Relaxed structures: MgPd5P

In MgPd5P, every Pd atom was replaced by Li, Zn or Ag. Each began in the structure of MgPd5P, and the atoms and the lattice relaxed within its symmetry.

MgPd5P (P4/mmm), relaxed in LAK (VASP):
{"group": "P4/mmm", "cell": {"a": 3.988, "c": 7.067}, "sites": [["Mg", "1c", 0.5, 0.5, 0], ["P", "1b", 0, 0, 0.5], ["Pd", "1a", 0, 0, 0], ["Pd", "4i", 0, 0.5, 0.2979]]}

MgAg5P (P4/mmm), relaxed in LAK (VASP):
{"group": "P4/mmm", "cell": {"a": 4.384, "c": 7.146}, "sites": [["Ag", "1a", 0, 0, 0], ["Ag", "4i", 0, 0.5, 0.2852], ["Mg", "1c", 0.5, 0.5, 0], ["P", "1b", 0, 0, 0.5]]}

MgZn5P (P4/mmm), held on the lattice of MgPd5P, relaxed in PBEsol (VASP):
{"group": "P4/mmm", "cell": {"a": 3.883, "c": 6.859}, "sites": [["Mg", "1c", 0.5, 0.5, 0], ["P", "1b", 0, 0, 0.5], ["Zn", "1a", 0, 0, 0], ["Zn", "4i", 0, 0.5, 0.2738]]}
